Crystal record: CuAu2AgSn4 (P2/m)

CuAu2AgSn4 was modelled from CoAu2AgSn4 (P2/m; itself made from PdAuSn2 by substitution) by replacing Co by Cu.

PBEsol: plane-wave DFT (GPAW), gave the structure
SevenNet-l3i5: machine-learned potential, relaxed for itself
PBE: plane-wave DFT (VASP), relaxed for itself

Computing times, on virtual CPUs of a shared server
Method | k-points | One run
PBEsol (GPAW) | 8×10×6 | 4.4 min on 8 CPUs
PBE (VASP) | 8×10×6 | not given
r2SCAN (VASP) | 8×10×6 | not given
SevenNet-l3i5 | n/a | under 1 s on 1 CPU
One run is the wall time to compute the 8-atom cell from scratch, at fixed geometry with those k-points, plus any analysis of its bands, orbitals and charges, which differs between methods.

The density of states is a broadened average over interpolated bands, and can be 20% or more from the value at the Fermi level itself.

The crystal is monoclinic (P2/m). Its primitive cell in extended XYZ format, in Å:
8
Lattice="0 -0.0921 5.4163 -4.2731 0 0 0 -7.4064 -0.0808" pbc="T T T"
Cu -2.137 -3.703 -0.04
Ag 0 0 0
Sn -2.137 -1.321 1.342
Sn 0 -2.612 4.121
Sn 0 -4.887 1.215
Sn -2.137 -6.177 3.994
Au 0 -0.046 2.708
Au -2.137 -3.749 2.668

Method | Formation energy (eV/atom) | Volume per atom (Å³) | Bulk modulus (GPa) | Density of states at E_F (states/eV per atom)
PBEsol | −0.138 | 21.43 | n/a | 0.33
SevenNet-l3i5 | −0.101 | 22.69 | 67 | n/a
PBE | −0.107 | 22.64 | n/a | 0.35

It has no band gap in PBEsol.

At 0 K, SevenNet-l3i5 finds no imaginary vibration in a supercell of 32 atoms.